Relaxed structures: PdW31

A second Pd atom was put on W sites at different distances from the first, in Pd-doped W. All runs used one cell of 32 atoms, in which the atoms and the lattice relaxed.

PdW31 (Fm-3m), relaxed in r2SCAN:
{"group": "Fm-3m", "cell": {"a": 12.669}, "sites": [["Pd", "4a", 0, 0, 0], ["W", "4b", 0, 0, 0.5], ["W", "8c", 0.25, 0.25, 0.25], ["W", "24d", 0, 0.25, 0.25], ["W", "24e", 0, 0, 0.2474], ["W", "32f", 0.1247, 0.1247, 0.3753], ["W", "32f", 0.1263, 0.1263, 0.1263]]}

PdW31 (Fm-3m), relaxed in PBEsol:
{"group": "Fm-3m", "cell": {"a": 12.611}, "sites": [["Pd", "4a", 0, 0, 0], ["W", "4b", 0, 0, 0.5], ["W", "8c", 0.25, 0.25, 0.25], ["W", "24d", 0, 0.25, 0.25], ["W", "24e", 0, 0, 0.2474], ["W", "32f", 0.1247, 0.1247, 0.3753], ["W", "32f", 0.1264, 0.1264, 0.1264]]}

PdW15 (R-3m), close pair, relaxed in r2SCAN:
{"group": "R-3m", "cell": {"a": 8.959, "c": 21.896}, "sites": [["Pd", "6c", 0, 0, 0.0649], ["W", "6c", 0, 0, 0.1879], ["W", "6c", 0, 0, 0.3129], ["W", "6c", 0, 0, 0.4377], ["W", "18h", 0.0006, 0.5003, 0.3138], ["W", "18h", 0.0016, 0.5008, 0.0628], ["W", "18h", 0.0031, 0.5016, 0.8121], ["W", "18h", 0.0048, 0.5024, 0.4373]]}

PdW15 (R-3m), close pair, relaxed in PBEsol:
{"group": "R-3m", "cell": {"a": 8.918, "c": 21.795}, "sites": [["Pd", "6c", 0, 0, 0.0647], ["W", "6c", 0, 0, 0.1879], ["W", "6c", 0, 0, 0.3129], ["W", "6c", 0, 0, 0.4377], ["W", "18h", 0.0006, 0.5003, 0.3138], ["W", "18h", 0.0016, 0.5008, 0.0627], ["W", "18h", 0.003, 0.5015, 0.8121], ["W", "18h", 0.0048, 0.5024, 0.4374]]}

PdW15 (Cmmm), middle pair, relaxed in r2SCAN:
{"group": "Cmmm", "cell": {"a": 8.955, "b": 12.649, "c": 4.483}, "sites": [["Pd", "2a", 0, 0, 0], ["W", "2b", 0, 0.5, 0], ["W", "4f", 0.25, 0.25, 0.5], ["W", "4h", 0.2448, 0, 0.5], ["W", "4i", 0, 0.2476, 0], ["W", "4j", 0, 0.1291, 0.5], ["W", "4j", 0, 0.3755, 0.5], ["W", "8p", 0.2472, 0.3741, 0]]}

PdW15 (Cmmm), middle pair, relaxed in PBEsol:
{"group": "Cmmm", "cell": {"a": 8.911, "b": 12.594, "c": 4.463}, "sites": [["Pd", "2a", 0, 0, 0], ["W", "2b", 0, 0.5, 0], ["W", "4f", 0.25, 0.25, 0.5], ["W", "4h", 0.2446, 0, 0.5], ["W", "4i", 0, 0.2477, 0], ["W", "4j", 0, 0.1293, 0.5], ["W", "4j", 0, 0.3756, 0.5], ["W", "8p", 0.247, 0.374, 0]]}

PdW15 (R-3m), far pair, relaxed in r2SCAN:
{"group": "R-3m", "cell": {"a": 8.95, "c": 21.965}, "sites": [["Pd", "6c", 0, 0, 0.3092], ["W", "6c", 0, 0, 0.0625], ["W", "6c", 0, 0, 0.1851], ["W", "6c", 0, 0, 0.4378], ["W", "18h", 0.0008, 0.5004, 0.8125], ["W", "18h", 0.0028, 0.5014, 0.6883], ["W", "18h", 0.0048, 0.5024, 0.4369], ["W", "18h", 0.0075, 0.5037, 0.0623]]}

PdW15 (R-3m), far pair, relaxed in PBEsol:
{"group": "R-3m", "cell": {"a": 8.909, "c": 21.861}, "sites": [["Pd", "6c", 0, 0, 0.309], ["W", "6c", 0, 0, 0.0625], ["W", "6c", 0, 0, 0.185], ["W", "6c", 0, 0, 0.4379], ["W", "18h", 0.0007, 0.5003, 0.8124], ["W", "18h", 0.0029, 0.5015, 0.6883], ["W", "18h", 0.005, 0.5025, 0.4369], ["W", "18h", 0.0077, 0.5038, 0.0623]]}
